Relaxed structures: SrHg

In SrHg, a fraction x of the Sr atoms was replaced by Ba. Every composition used one cell of 6 atoms with 3 of these sites, and the atoms and the lattice relaxed.

BaSr2Hg3 (P-3m1), relaxed in LDA (ABINIT):
{"group": "P-3m1", "cell": {"a": 5.54, "c": 6.768}, "sites": [["Ba", "1a", 0, 0, 0], ["Hg", "1b", 0, 0, 0.5], ["Hg", "2d", "1/3", "2/3", 0.1775], ["Sr", "2d", "1/3", "2/3", 0.6654]]}

Ba2SrHg3 (P-3m1), relaxed in LDA (ABINIT):
{"group": "P-3m1", "cell": {"a": 5.625, "c": 6.867}, "sites": [["Ba", "2d", "1/3", "2/3", 0.1672], ["Hg", "1a", 0, 0, 0], ["Hg", "2d", "1/3", "2/3", 0.6587], ["Sr", "1b", 0, 0, 0.5]]}
